Relaxed structures: VSeS

In VSeS, the spins of the V atoms were started parallel, alternating in sign from one plane of V to the next, or absent. Indices refer to the conventional cell of the ordered crystal (Pm). On the hexagonal axes of the simpler crystal in which S and Se aren't told apart, (001) is of the type {0001} and (010) is of the type {11-20}. The atoms, the lattice and the sizes of the moments relaxed in each state.

VSeS (Pm), spins ferromagnetic, relaxed in rev-vdW-DF2 (VASP):
{"group": "Pm", "cell": {"a": 5.608, "b": 3.239, "c": 12.168, "beta": 100.07}, "sites": [["S", "1a", 0.2919, 0, 0.8805], ["S", "1a", 0.5456, 0, 0.6165], ["S", "1b", 0.2068, 0.5, 0.1213], ["S", "1b", 0.9571, 0.5, 0.381], ["Se", "1a", 0.4474, 0, 0.3611], ["Se", "1a", 0.7196, 0, 0.1347], ["Se", "1b", 0.0526, 0.5, 0.6365], ["Se", "1b", 0.779, 0.5, 0.8672], ["V", "1a", 0.0133, 0, 0.9997], ["V", "1a", 0.1669, 0, 0.4985], ["V", "1b", 0.4856, 0.5, 0.0025], ["V", "1b", 0.6669, 0.5, 0.498]]}

VSeS (Pm), spins alternating (001) planes, relaxed in rev-vdW-DF2 (VASP):
{"group": "Pm", "cell": {"a": 5.609, "b": 3.239, "c": 12.166, "beta": 100.06}, "sites": [["S", "1a", 0.4545, 0, 0.3835], ["S", "1a", 0.7081, 0, 0.1195], ["S", "1b", 0.0429, 0.5, 0.6191], ["S", "1b", 0.7933, 0.5, 0.8787], ["Se", "1a", 0.2804, 0, 0.8653], ["Se", "1a", 0.5526, 0, 0.6389], ["Se", "1b", 0.221, 0.5, 0.1328], ["Se", "1b", 0.9474, 0.5, 0.3635], ["V", "1a", 0.8332, 0, 0.5015], ["V", "1a", 0.9868, 0, 0.0003], ["V", "1b", 0.333, 0.5, 0.5021], ["V", "1b", 0.5144, 0.5, 0.9975]]}

VSeS (Pm), spins alternating (010) planes, relaxed in rev-vdW-DF2 (VASP):
{"group": "Pm", "cell": {"a": 5.603, "b": 3.236, "c": 12.108, "beta": 100.13}, "sites": [["S", "1a", 0.2913, 0, 0.8801], ["S", "1a", 0.5456, 0, 0.6159], ["S", "1b", 0.2068, 0.5, 0.1222], ["S", "1b", 0.9576, 0.5, 0.3806], ["Se", "1a", 0.4477, 0, 0.3607], ["Se", "1a", 0.7198, 0, 0.1358], ["Se", "1b", 0.0527, 0.5, 0.6368], ["Se", "1b", 0.7781, 0.5, 0.8665], ["V", "1a", 0.0129, 0, 0.9998], ["V", "1a", 0.166, 0, 0.4983], ["V", "1b", 0.4857, 0.5, 0.003], ["V", "1b", 0.6681, 0.5, 0.4975]]}

VSeS (Pm), no spin, relaxed in rev-vdW-DF2 (VASP):
{"group": "Pm", "cell": {"a": 5.604, "b": 3.236, "c": 12.109, "beta": 100.15}, "sites": [["S", "1a", 0.2913, 0, 0.8801], ["S", "1a", 0.5456, 0, 0.6158], ["S", "1b", 0.2069, 0.5, 0.1222], ["S", "1b", 0.9576, 0.5, 0.3805], ["Se", "1a", 0.4476, 0, 0.3608], ["Se", "1a", 0.7199, 0, 0.1358], ["Se", "1b", 0.0528, 0.5, 0.6369], ["Se", "1b", 0.7781, 0.5, 0.8666], ["V", "1a", 0.013, 0, 0.9999], ["V", "1a", 0.1656, 0, 0.4983], ["V", "1b", 0.4857, 0.5, 0.003], ["V", "1b", 0.6685, 0.5, 0.4975]]}
